Relaxed structures from a DFT study of interstitial Zn in BN (F-43m)

They can include metastable forms and reference structures, such as a clean host or a free molecule. Learned potentials proposed many of the starting structures, and made any amorphous part.

A periodic cell (B64N64Zn, charge +2), relaxed in HSE06:
129
Lattice="-7.2194 0 7.2194 0 7.2194 7.2194 -7.2194 7.2194 0" pbc="T T T"
B -1.83 3.62 1.803
B -3.615 5.405 1.798
N -8.31 8.311 2.527
N -6.148 6.251 2.645
N -2.762 2.743 2.705
N -4.504 4.479 2.703
B -1.874 1.848 3.573
B -3.627 3.597 3.614
B -0.024 3.627 3.618
B -5.403 5.261 3.583
B -1.804 5.409 3.62
Zn -7.493 7.224 3.611
B -5.468 7.224 3.613
N -4.53 2.706 4.517
N -6.335 4.501 4.513
N -2.727 4.516 4.517
N -4.544 6.348 4.487
N -9.95 8.119 4.51
N -8.14 9.925 4.506
N -6.15 8.191 4.584
N -8.307 6.138 4.699
B -3.627 1.802 5.414
B -5.428 3.595 5.423
B -1.82 3.608 5.426
B -0.018 5.418 5.42
B -1.804 7.217 5.428
B -3.616 9.039 5.431
B -5.441 10.852 5.428
B -7.274 5.378 5.459
B -3.581 5.37 5.467
B -9.093 7.181 5.46
B -7.271 9.06 5.453
B -5.405 7.254 5.575
N -6.331 2.709 6.319
N -4.527 4.516 6.319
N -6.335 6.323 6.334
N -2.727 6.318 6.319
N -11.749 8.126 6.316
N -8.14 8.116 6.316
N -9.942 9.928 6.319
N -6.342 9.931 6.323
N -8.141 11.733 6.322
N -8.139 4.484 6.351
N -9.981 6.315 6.353
N -4.505 8.132 6.357
B -5.429 1.81 7.207
B -7.24 3.613 7.224
B -3.616 3.612 7.226
B -9.049 5.411 7.231
B -5.428 5.414 7.242
B -1.819 5.412 7.23
B -10.847 7.221 7.209
B -7.244 7.225 7.238
B -3.628 7.223 7.24
B -0.024 7.22 7.21
B -9.04 9.033 7.221
B -5.44 9.036 7.245
B -1.83 9.033 7.217
B -7.246 10.832 7.226
B -3.635 10.832 7.224
B -5.44 12.629 7.205
N -8.139 2.741 8.094
N -9.949 4.515 8.125
N -6.331 4.516 8.126
N -11.725 6.312 8.089
N -8.141 6.32 8.125
N -4.53 6.319 8.129
N -13.555 8.121 8.111
N -9.947 8.126 8.128
N -6.339 8.126 8.128
N -2.762 8.13 8.093
N -11.747 9.927 8.127
N -8.141 9.93 8.125
N -4.543 9.934 8.121
N -9.942 11.736 8.127
N -6.341 11.733 8.124
N -8.14 13.549 8.131
B -12.624 7.19 8.872
B -7.275 1.849 8.989
B -5.428 3.63 9.027
B -7.234 5.42 9.032
B -3.627 5.424 9.036
B -9.024 7.227 9.022
B -5.434 7.223 9.035
B -1.875 7.265 8.989
B -7.237 9.026 9.031
B -3.647 9.032 9.025
B -10.801 9.073 8.983
B -9.04 10.836 9.025
B -5.439 10.811 9.022
B -7.269 12.605 8.998
N -8.141 4.515 9.93
N -9.928 6.315 9.926
N -6.336 6.32 9.931
N -8.137 8.126 9.929
N -4.536 8.126 9.929
N -13.555 9.943 9.933
N -9.947 9.927 9.928
N -6.338 9.927 9.929
N -11.75 11.739 9.929
N -8.14 11.739 9.94
N -9.95 13.545 9.935
N -11.765 8.095 9.96
B -5.434 5.423 10.835
B -10.711 7.22 10.835
B -7.231 7.222 10.834
B -3.635 7.222 10.835
B -9.024 9.034 10.83
B -5.434 9.021 10.834
B -10.848 10.847 10.835
B -7.243 10.818 10.832
B -12.626 9.184 10.867
B -9.094 12.597 10.876
N -8.137 6.319 11.736
N -9.927 8.129 11.739
N -6.336 8.124 11.734
N -8.141 9.929 11.735
N -11.726 9.966 11.742
N -13.558 11.738 11.737
N -9.981 11.702 11.74
N -11.755 13.538 11.736
B -5.434 7.222 12.633
B -7.233 9.025 12.636
B -9.049 10.825 12.645
B -10.866 12.632 12.644
N -8.141 8.124 13.539
N -9.949 9.929 13.539
N -11.763 11.731 13.544
N -13.558 13.538 13.536

A periodic cell (B64N64Zn, charge +1, net moment 1 μB), relaxed in HSE06:
129
Lattice="-7.2194 0 7.2194 0 7.2194 7.2194 -7.2194 7.2194 0" pbc="T T T"
B -0.011 0.01 0.001
N -8.328 8.343 2.494
N -6.156 6.261 2.643
N -2.764 2.752 2.7
N -4.499 4.474 2.692
B -1.876 1.863 3.565
B -3.624 3.603 3.612
B -0.011 3.616 3.609
B -5.415 5.218 3.565
B -1.811 5.42 3.611
Zn -7.578 7.257 3.582
B -5.796 6.847 3.986
N -4.525 2.706 4.515
N -6.333 4.471 4.516
N -2.725 4.519 4.513
N -4.475 6.357 4.478
N -9.948 8.122 4.507
N -8.135 9.924 4.501
N -6.155 8.191 4.574
N -8.312 6.135 4.701
B -3.624 1.803 5.415
B -5.426 3.587 5.428
B -1.817 3.612 5.419
B -3.607 5.396 5.442
B -0.014 5.421 5.416
B -1.812 7.226 5.418
B -7.248 9.037 5.438
B -5.433 10.841 5.415
B -7.262 5.383 5.454
B -9.092 7.18 5.465
B -5.418 7.275 5.618
N -6.329 2.707 6.321
N -8.135 4.49 6.346
N -4.529 4.518 6.316
N -2.725 6.322 6.316
N -11.746 8.127 6.317
N -8.136 8.111 6.315
N -9.937 9.932 6.313
N -6.338 9.931 6.318
N -8.136 11.738 6.317
N -9.982 6.316 6.354
N -6.332 6.319 6.363
N -4.5 8.143 6.361
B -5.424 1.813 7.217
B -7.238 3.619 7.219
B -3.617 3.615 7.222
B -9.047 5.415 7.229
B -5.425 5.409 7.25
B -1.816 5.418 7.226
B -10.845 7.226 7.221
B -7.245 7.224 7.247
B -3.624 7.224 7.233
B -9.037 9.032 7.218
B -5.439 9.043 7.243
B -7.24 10.836 7.222
B -3.633 10.837 7.219
B -5.433 12.641 7.215
N -8.139 2.752 8.083
N -9.948 4.52 8.12
N -6.329 4.515 8.129
N -11.726 6.325 8.102
N -8.14 6.32 8.127
N -4.526 6.32 8.13
N -13.547 8.131 8.119
N -9.93 8.133 8.113
N -6.336 8.129 8.129
N -2.765 8.135 8.084
N -11.738 9.939 8.116
N -8.134 9.933 8.121
N -4.542 9.937 8.118
N -9.937 11.741 8.123
N -6.338 11.737 8.124
N -8.134 13.554 8.131
B -7.262 1.862 8.975
B -9.047 3.629 9.016
B -5.424 3.621 9.024
B -10.831 5.423 9.012
B -7.233 5.419 9.031
B -3.623 5.422 9.033
B -12.585 7.24 8.962
B -9.029 7.23 9.019
B -5.431 7.223 9.034
B -1.876 7.273 8.973
B -7.236 9.029 9.029
B -3.646 9.037 9.02
B -10.815 9.052 9.004
B -9.036 10.838 9.025
B -5.438 10.814 9.014
B -7.246 12.62 9.021
N -8.138 4.516 9.928
N -9.927 6.324 9.916
N -6.334 6.322 9.929
N -8.134 8.129 9.926
N -4.533 8.128 9.927
N -11.703 8.154 9.902
N -13.548 9.935 9.924
N -9.93 9.941 9.922
N -6.335 9.926 9.927
N -11.746 11.739 9.927
N -8.136 11.74 9.943
N -9.947 13.548 9.932
B -5.431 5.421 10.831
B -7.233 7.225 10.832
B -3.632 7.223 10.833
B -10.768 7.26 10.796
B -9.029 9.039 10.828
B -5.431 9.022 10.834
B -12.584 9.094 10.816
B -10.845 10.836 10.83
B -7.246 10.809 10.834
B -9.093 12.591 10.877
N -8.137 6.322 11.732
N -9.926 8.139 11.731
N -6.333 8.125 11.733
N -8.139 9.928 11.736
N -11.726 9.954 11.729
N -13.553 11.736 11.732
N -9.982 11.701 11.739
N -11.752 13.539 11.734
B -5.43 7.224 12.636
B -10.832 9.044 12.634
B -7.233 9.025 12.638
B -9.047 10.827 12.643
B -10.864 12.631 12.644
N -8.139 8.127 13.539
N -9.948 9.934 13.534
N -11.761 11.733 13.541
N -13.553 13.542 13.538
B -9.047 9.041 14.428

A periodic cell (B64N64Zn), relaxed in HSE06:
129
Lattice="-7.2194 0 7.2194 0 7.2194 7.2194 -7.2194 7.2194 0" pbc="T T T"
B -1.833 1.825 0.009
B -3.64 3.628 0.014
B -1.837 3.632 1.815
B -7.199 5.431 1.778
B -3.65 5.441 1.819
N -6.195 6.388 2.46
N -8.276 8.282 2.562
N -2.745 2.726 2.714
N -4.536 4.373 2.701
B -1.839 1.836 3.584
B -3.611 3.564 3.622
B -0.022 3.632 3.613
B -1.834 5.435 3.61
B -5.444 6.184 3.634
B -5.538 4.754 3.694
Zn -7.287 7.272 3.654
N -4.527 2.675 4.529
N -2.746 4.535 4.504
N -9.934 8.116 4.511
N -8.141 9.952 4.51
N -6.464 4.268 4.612
N -4.418 6.571 4.558
N -8.266 6.155 4.661
N -6.188 8.309 4.66
B -1.824 3.628 5.414
B -0.022 5.432 5.418
B -3.627 5.463 5.408
B -9.056 7.188 5.445
B -10.831 9.01 5.42
B -7.213 9.081 5.446
B -5.443 3.523 5.476
B -7.29 5.358 5.465
B -5.393 7.353 5.491
N -4.545 4.532 6.291
N -9.965 6.324 6.344
N -6.325 6.324 6.3
N -2.725 6.341 6.318
N -11.743 8.129 6.317
N -8.133 8.131 6.315
N -9.942 9.941 6.31
N -6.337 9.978 6.349
N -8.144 11.752 6.316
N -6.343 2.684 6.35
N -8.162 4.487 6.368
N -4.5 8.175 6.374
B -7.236 0.024 7.22
B -5.431 1.824 7.218
B -7.252 3.618 7.24
B -3.621 3.634 7.21
B -12.646 5.432 7.218
B -9.061 5.419 7.243
B -5.437 5.431 7.213
B -1.818 5.44 7.22
B -10.835 7.23 7.215
B -7.239 7.225 7.209
B -3.629 7.245 7.232
B -9.036 9.037 7.214
B -5.434 9.048 7.235
B -7.238 10.851 7.225
N -8.153 2.751 8.109
N -9.971 4.53 8.148
N -6.337 4.53 8.121
N -11.725 6.347 8.094
N -8.146 6.327 8.12
N -4.531 6.327 8.119
N -9.939 8.144 8.115
N -6.339 8.123 8.116
N -2.75 8.134 8.106
N -13.553 8.181 8.084
N -8.139 9.941 8.119
N -4.538 9.924 8.12
N -11.743 9.961 8.108
N -6.329 11.73 8.113
N -9.939 11.755 8.115
N -8.134 13.557 8.12
B -12.606 7.323 8.914
B -7.268 1.86 9.001
B -5.433 3.634 9.024
B -7.243 5.429 9.025
B -3.623 5.432 9.028
B -9.046 7.234 9.017
B -5.436 7.223 9.023
B -1.844 7.264 9.006
B -7.251 9.01 9.013
B -3.636 9.028 9.028
B -10.83 9.076 9.011
B -5.452 10.771 8.992
B -9.033 10.853 9.02
N -8.15 4.534 9.929
N -9.958 6.346 9.933
N -6.339 6.327 9.927
N -8.149 8.125 9.922
N -4.532 8.12 9.928
N -11.724 8.199 9.905
N -6.357 9.888 9.918
N -13.559 9.959 9.928
N -9.933 9.96 9.919
N -8.117 11.742 9.941
N -11.749 11.752 9.925
N -9.939 13.547 9.932
B -5.433 5.429 10.832
B -7.245 7.225 10.829
B -3.619 7.221 10.834
B -10.78 7.348 10.826
B -9.046 9.042 10.829
B -5.438 9.001 10.833
B -7.312 10.73 10.837
B -10.845 10.854 10.834
B -12.622 9.099 10.856
B -9.064 12.611 10.866
N -8.148 6.333 11.732
N -6.343 8.121 11.736
N -9.91 8.186 11.736
N -8.182 9.895 11.742
N -11.723 9.982 11.737
N -9.97 11.719 11.738
N -13.557 11.753 11.735
N -11.75 13.546 11.735
B -9.039 7.244 12.638
B -5.43 7.226 12.64
B -7.25 9.015 12.647
B -12.65 10.86 12.645
B -10.853 12.642 12.644
B -10.836 9.071 12.651
B -9.064 10.83 12.653
N -8.147 8.133 13.544
N -11.753 11.751 13.546
N -13.556 13.551 13.539
N -9.951 9.95 13.556

A periodic cell (B64N64Zn, charge -1, net moment 1 μB), relaxed in HSE06:
129
Lattice="-7.2194 0 7.2194 0 7.2194 7.2194 -7.2194 7.2194 0" pbc="T T T"
B -0.019 0.011 0.006
B -0.059 1.836 1.783
B -1.835 3.622 1.797
B -3.631 5.425 1.8
B -5.433 7.178 1.775
N -6.292 6.171 2.466
N -8.297 8.278 2.559
N -2.762 2.745 2.7
N -4.533 4.491 2.692
B -5.633 5.278 3.446
B -1.857 1.837 3.574
B -3.638 3.622 3.604
B -0.018 3.611 3.607
Zn -7.242 7.229 3.604
B -5.43 9.063 3.658
N -4.541 2.719 4.506
N -6.427 4.453 4.5
N -2.658 4.462 4.511
N -3.878 6.327 4.514
B -5.157 6.35 4.481
N -9.96 8.13 4.505
N -8.151 9.944 4.506
N -8.299 6.185 4.651
N -6.289 8.365 4.663
B -7.238 1.821 5.415
B -3.637 1.813 5.41
B -5.451 3.623 5.394
B -7.319 5.389 5.447
B -0.018 5.42 5.418
B -9.081 7.202 5.438
B -3.63 9.039 5.413
B -7.262 9.105 5.447
B -9.022 10.813 5.41
B -5.438 10.842 5.424
B -3.434 5.371 5.47
B -5.625 7.391 5.561
N -6.337 2.722 6.314
N -8.168 4.49 6.346
N -4.53 4.549 6.285
N -9.983 6.324 6.341
N -11.76 8.132 6.313
N -8.169 8.139 6.327
N -4.531 8.143 6.346
N -9.956 9.936 6.314
N -6.35 9.971 6.349
N -8.137 11.735 6.318
N -6.423 6.336 6.38
N -2.656 6.324 6.375
B -5.444 1.812 7.22
B -7.252 3.62 7.218
B -3.638 3.621 7.216
B -9.065 5.417 7.228
B -5.449 5.442 7.215
B -10.858 7.223 7.22
B -7.282 7.234 7.244
B -3.637 7.232 7.217
B -9.062 9.034 7.222
B -5.438 9.049 7.232
B -1.835 9.041 7.216
B -7.24 10.835 7.221
B -3.638 10.836 7.221
B -9.021 12.647 7.244
B -5.438 12.633 7.214
N -8.148 2.742 8.094
N -9.958 4.519 8.122
N -6.337 4.521 8.114
N -11.734 6.322 8.096
N -8.152 6.325 8.121
N -4.541 6.329 8.117
N -13.56 8.131 8.118
N -9.957 8.131 8.122
N -6.348 8.137 8.124
N -2.762 8.136 8.092
N -11.76 9.933 8.12
N -8.156 9.933 8.12
N -4.541 9.937 8.119
N -9.956 11.74 8.119
N -6.349 11.705 8.084
N -8.152 13.549 8.11
B -7.263 12.608 8.949
B -5.443 3.617 9.024
B -7.237 5.422 9.016
B -3.637 5.427 9.024
B -9.023 7.228 8.998
B -5.441 7.233 9.02
B -1.858 7.263 9
B -10.861 9.024 9.032
B -7.244 9.037 9.02
B -3.642 9.041 9.017
B -9.062 10.834 9.022
B -5.438 10.824 9.009
N -8.128 4.515 9.913
N -9.874 6.326 9.864
N -6.339 6.327 9.921
N -8.134 8.137 9.918
N -4.541 8.134 9.921
N -13.559 9.937 9.924
N -9.957 9.933 9.923
N -6.348 9.93 9.919
N -11.76 11.742 9.923
N -8.171 11.727 9.915
N -9.961 13.55 9.924
N -11.749 8.097 9.959
B -9.01 5.408 10.813
B -5.439 5.423 10.828
B -7.237 7.232 10.825
B -3.635 7.23 10.826
B -10.65 7.285 10.776
B -5.441 9.036 10.823
B -9.023 9.06 10.829
B -10.858 10.837 10.832
B -7.284 10.811 10.823
B -9.082 12.618 10.854
N -8.133 6.327 11.728
N -6.339 8.134 11.728
N -9.873 8.193 11.729
N -8.153 9.934 11.73
N -11.732 9.96 11.733
N -13.558 11.739 11.73
N -9.983 11.715 11.731
N -11.76 13.545 11.729
B -9.01 7.244 12.649
B -5.439 7.229 12.634
B -9.065 10.83 12.64
B -10.863 12.638 12.639
N -8.128 8.142 13.54
N -9.957 9.934 13.537
N -11.758 11.739 13.535
N -13.558 13.545 13.534

A periodic cell (B64N64Zn, charge -2), relaxed in HSE06:
129
Lattice="-7.2194 0 7.2194 0 7.2194 7.2194 -7.2194 7.2194 0" pbc="T T T"
B -1.787 1.813 0.047
B -3.588 3.62 0.042
B -5.405 5.428 0.05
B -7.214 7.232 0.045
B -1.774 3.607 1.837
B -9.038 7.237 1.839
B -7.222 9.034 1.835
B -3.585 1.82 1.851
B -5.36 3.635 1.855
B -5.425 7.218 1.86
N -4.291 4.435 2.619
N -2.646 2.691 2.732
N -6.508 6.394 2.681
N -8.175 8.15 2.721
B -3.526 3.59 3.637
B -9.058 5.426 3.648
B -10.833 7.237 3.646
B -7.331 7.306 3.624
B -9.022 9.04 3.643
B -5.435 9.038 3.621
B -7.199 10.835 3.639
B -5.399 1.832 3.658
B -6.06 5.489 3.669
B -4.648 5.155 3.875
N -6.451 8.244 4.402
N -4.468 2.705 4.505
N -4.017 6.286 4.496
N -9.936 8.141 4.549
N -8.11 9.943 4.548
N -6.598 4.498 4.581
N -2.563 4.483 4.559
N -8.189 6.347 4.561
B -5.106 4.034 5.029
B -3.623 1.831 5.45
Zn -5.361 7.143 5.366
B -7.22 9.039 5.423
B -7.195 1.833 5.491
B -9.034 3.608 5.464
B -10.832 5.425 5.457
B -7.346 5.385 5.532
B -3.413 5.438 5.488
B -12.627 7.242 5.456
B -9.05 7.242 5.459
B -3.572 9.047 5.479
B -8.969 10.824 5.451
B -5.401 10.829 5.453
B -7.196 12.643 5.457
N -4.452 4.573 6.338
N -8.118 8.126 6.346
N -9.914 9.937 6.347
N -6.382 2.653 6.42
N -8.185 4.488 6.383
N -9.939 6.33 6.362
N -2.615 6.346 6.402
N -11.734 8.137 6.355
N -6.294 9.929 6.351
N -8.083 11.734 6.369
N -6.454 6.176 6.46
N -4.369 8.245 6.47
B -5.451 1.835 7.24
B -7.202 3.574 7.248
B -3.622 3.623 7.231
B -5.427 5.389 7.248
B -9.017 9.033 7.247
B -9.021 5.413 7.262
B -10.836 7.239 7.261
B -7.22 7.194 7.261
B -3.569 7.256 7.278
B -5.361 9.041 7.268
B -7.193 10.831 7.263
B -9.001 12.646 7.267
N -9.885 4.521 8.132
N -4.508 6.33 8.149
N -6.296 8.129 8.15
N -11.731 9.934 8.147
N -9.93 11.737 8.146
N -8.136 13.541 8.148
N -8.121 2.71 8.171
N -6.3 4.492 8.167
N -11.726 6.321 8.171
N -8.116 6.327 8.164
N -13.533 8.112 8.179
N -9.915 8.133 8.151
N -2.683 8.133 8.181
N -8.112 9.934 8.154
N -4.495 9.954 8.175
N -6.305 11.751 8.175
B -10.749 5.418 9.019
B -7.194 5.414 9.05
B -8.979 7.23 9.041
B -10.836 9.026 9.05
B -12.631 10.833 9.046
B -9.049 10.829 9.045
B -10.835 12.643 9.047
B -7.293 12.641 9.025
B -5.398 7.231 9.051
B -7.192 9.041 9.056
N -9.828 6.337 9.906
N -13.524 9.949 9.935
N -8.176 11.727 9.941
N -8.083 4.516 9.951
N -6.298 6.328 9.958
N -11.722 8.11 9.966
N -8.09 8.144 9.955
N -4.505 8.137 9.959
N -9.933 9.926 9.955
N -6.305 9.961 9.976
N -11.726 11.738 9.958
N -9.941 13.547 9.957
B -10.673 7.248 10.838
B -8.957 5.417 10.859
B -7.191 7.242 10.867
B -9.006 9.037 10.871
B -10.835 10.829 10.864
B -7.311 10.802 10.875
B -12.623 12.643 10.862
N -8.082 6.335 11.768
N -6.301 8.14 11.771
N -9.861 8.166 11.767
N -11.728 9.927 11.768
N -8.147 9.914 11.771
N -13.519 11.739 11.767
N -9.941 11.736 11.769
N -11.729 13.547 11.768
B -8.982 7.242 12.686
N -8.111 8.123 13.582
N -9.903 9.95 13.577
N -11.725 11.74 13.579
N -13.523 13.548 13.579

A periodic cell (B64N64Zn, charge +2), relaxed in DD-RSH-CAM:
129
Lattice="-7.2194 0 7.2194 0 7.2194 7.2194 -7.2194 7.2194 0" pbc="T T T"
B -1.83 3.621 1.804
B -3.615 5.405 1.798
N -8.313 8.314 2.524
N -6.146 6.256 2.649
N -2.763 2.744 2.705
N -4.505 4.479 2.704
B -1.875 1.849 3.57
B -3.628 3.597 3.613
B -0.024 3.628 3.618
B -5.403 5.262 3.582
B -1.803 5.41 3.621
Zn -7.503 7.224 3.611
B -5.464 7.224 3.613
N -4.529 2.707 4.517
N -6.335 4.501 4.512
N -2.727 4.516 4.517
N -4.544 6.349 4.486
N -9.949 8.119 4.51
N -8.14 9.924 4.505
N -6.148 8.187 4.58
N -8.31 6.134 4.702
B -3.626 1.802 5.413
B -5.428 3.595 5.422
B -1.82 3.608 5.426
B -0.019 5.418 5.42
B -1.804 7.216 5.428
B -3.616 9.038 5.431
B -5.441 10.852 5.428
B -7.276 5.378 5.46
B -3.578 5.368 5.469
B -9.094 7.178 5.461
B -7.271 9.06 5.454
B -5.405 7.255 5.574
N -6.33 2.709 6.319
N -4.526 4.516 6.319
N -6.334 6.324 6.333
N -2.727 6.317 6.319
N -11.749 8.126 6.316
N -8.14 8.115 6.316
N -9.941 9.928 6.319
N -6.342 9.931 6.322
N -8.141 11.733 6.322
N -8.138 4.483 6.351
N -9.982 6.316 6.354
N -4.506 8.131 6.356
B -5.428 1.81 7.207
B -7.241 3.613 7.224
B -3.615 3.612 7.226
B -9.049 5.411 7.232
B -5.428 5.415 7.242
B -1.819 5.412 7.23
B -10.848 7.22 7.21
B -7.243 7.225 7.238
B -3.629 7.224 7.24
B -0.024 7.22 7.21
B -9.04 9.033 7.221
B -5.44 9.035 7.245
B -1.83 9.033 7.217
B -7.245 10.832 7.226
B -3.636 10.832 7.224
B -5.44 12.629 7.205
N -8.138 2.742 8.093
N -9.949 4.516 8.125
N -6.33 4.516 8.126
N -11.726 6.313 8.089
N -8.141 6.32 8.125
N -4.53 6.319 8.129
N -13.555 8.121 8.11
N -9.946 8.126 8.127
N -6.339 8.126 8.128
N -2.763 8.13 8.092
N -11.746 9.927 8.127
N -8.14 9.93 8.125
N -4.544 9.934 8.12
N -9.941 11.736 8.127
N -6.34 11.733 8.125
N -8.139 13.55 8.131
B -12.625 7.189 8.873
B -7.278 1.849 8.989
B -5.428 3.63 9.027
B -7.233 5.42 9.032
B -3.626 5.424 9.036
B -9.023 7.226 9.022
B -5.434 7.223 9.035
B -1.876 7.268 8.988
B -7.237 9.026 9.031
B -3.648 9.033 9.024
B -10.799 9.075 8.981
B -9.039 10.836 9.025
B -5.439 10.811 9.022
B -7.269 12.604 8.997
N -8.141 4.515 9.93
N -9.927 6.315 9.926
N -6.335 6.32 9.93
N -8.137 8.126 9.929
N -4.535 8.126 9.929
N -13.555 9.943 9.934
N -9.946 9.928 9.928
N -6.338 9.927 9.929
N -11.749 11.739 9.929
N -8.14 11.74 9.94
N -9.949 13.545 9.936
N -11.764 8.094 9.961
B -5.434 5.423 10.835
B -10.71 7.22 10.836
B -7.231 7.222 10.834
B -3.634 7.222 10.835
B -9.023 9.034 10.83
B -5.433 9.021 10.834
B -10.849 10.847 10.836
B -7.243 10.818 10.832
B -12.627 9.183 10.868
B -9.094 12.596 10.879
N -8.136 6.319 11.736
N -9.926 8.128 11.739
N -6.336 8.124 11.734
N -8.141 9.929 11.735
N -11.727 9.966 11.741
N -13.558 11.738 11.737
N -9.982 11.701 11.739
N -11.755 13.538 11.736
B -5.434 7.222 12.633
B -7.233 9.025 12.636
B -9.05 10.825 12.645
B -10.867 12.631 12.645
N -8.141 8.124 13.539
N -9.949 9.928 13.539
N -11.764 11.731 13.544
N -13.558 13.538 13.536

A periodic cell (B64N64Zn, charge +1, net moment 1 μB), relaxed in DD-RSH-CAM:
129
Lattice="-7.2194 0 7.2194 0 7.2194 7.2194 -7.2194 7.2194 0" pbc="T T T"
B -0.011 0.01 0.001
N -8.331 8.347 2.49
N -6.155 6.263 2.646
N -2.765 2.753 2.7
N -4.499 4.474 2.692
B -1.876 1.864 3.562
B -3.624 3.603 3.611
B -0.011 3.616 3.609
B -5.414 5.216 3.563
B -1.811 5.42 3.611
Zn -7.585 7.259 3.581
B -5.794 6.847 3.986
N -4.525 2.706 4.515
N -6.332 4.47 4.514
N -2.725 4.519 4.513
N -4.477 6.359 4.477
N -9.947 8.122 4.507
N -8.135 9.923 4.5
N -6.153 8.187 4.572
N -8.314 6.133 4.703
B -3.624 1.803 5.415
B -5.426 3.587 5.428
B -1.816 3.612 5.42
B -3.606 5.395 5.442
B -0.014 5.421 5.416
B -1.812 7.226 5.417
B -7.249 9.037 5.438
B -5.433 10.841 5.415
B -7.263 5.385 5.452
B -9.092 7.177 5.466
B -5.417 7.277 5.62
N -6.329 2.706 6.32
N -8.134 4.49 6.345
N -4.528 4.518 6.316
N -2.725 6.322 6.316
N -11.746 8.127 6.317
N -8.136 8.111 6.316
N -9.937 9.931 6.312
N -6.338 9.931 6.318
N -8.135 11.738 6.317
N -9.983 6.317 6.354
N -6.331 6.321 6.364
N -4.5 8.143 6.362
B -5.424 1.813 7.217
B -7.238 3.619 7.218
B -3.617 3.615 7.222
B -9.047 5.415 7.229
B -1.816 5.418 7.226
B -10.845 7.225 7.221
B -7.245 7.223 7.248
B -3.625 7.225 7.233
B -9.037 9.032 7.218
B -5.439 9.043 7.244
B -7.24 10.835 7.222
B -3.633 10.837 7.219
B -5.433 12.641 7.215
B -5.425 5.41 7.25
N -8.138 2.753 8.082
N -9.947 4.52 8.12
N -6.329 4.515 8.129
N -11.727 6.326 8.102
N -8.139 6.321 8.127
N -4.525 6.321 8.13
N -13.547 8.131 8.119
N -9.929 8.132 8.113
N -6.336 8.129 8.13
N -2.765 8.134 8.083
N -11.738 9.939 8.116
N -8.134 9.933 8.121
N -4.542 9.937 8.118
N -9.937 11.741 8.123
N -6.338 11.737 8.124
N -8.134 13.555 8.132
B -7.264 1.863 8.975
B -9.047 3.629 9.015
B -5.424 3.621 9.024
B -10.83 5.423 9.012
B -7.233 5.419 9.031
B -3.622 5.422 9.033
B -12.584 7.239 8.963
B -9.029 7.229 9.019
B -5.431 7.223 9.034
B -1.877 7.276 8.972
B -7.236 9.029 9.03
B -3.646 9.037 9.02
B -10.814 9.052 9.004
B -9.036 10.838 9.025
B -5.438 10.814 9.014
B -7.247 12.619 9.022
N -8.138 4.516 9.928
N -9.927 6.324 9.916
N -6.334 6.322 9.929
N -8.134 8.129 9.926
N -4.533 8.128 9.926
N -11.702 8.153 9.902
N -13.548 9.935 9.924
N -9.93 9.94 9.922
N -6.335 9.926 9.927
N -11.746 11.739 9.927
N -8.137 11.74 9.944
N -9.946 13.549 9.932
B -5.431 5.421 10.831
B -7.233 7.225 10.832
B -3.632 7.223 10.833
B -10.768 7.26 10.797
B -9.028 9.039 10.828
B -5.431 9.022 10.834
B -12.584 9.094 10.817
B -10.845 10.836 10.831
B -7.246 10.809 10.834
B -9.093 12.591 10.88
N -8.136 6.322 11.732
N -9.926 8.139 11.731
N -6.333 8.125 11.733
N -8.139 9.928 11.735
N -11.726 9.953 11.728
N -13.553 11.736 11.732
N -9.983 11.7 11.738
N -11.752 13.539 11.734
B -5.43 7.224 12.636
B -10.831 9.045 12.634
B -7.233 9.025 12.638
B -9.047 10.827 12.643
B -10.865 12.631 12.645
N -8.139 8.127 13.539
N -9.948 9.935 13.534
N -11.761 11.733 13.541
N -13.553 13.542 13.538
B -9.047 9.041 14.428
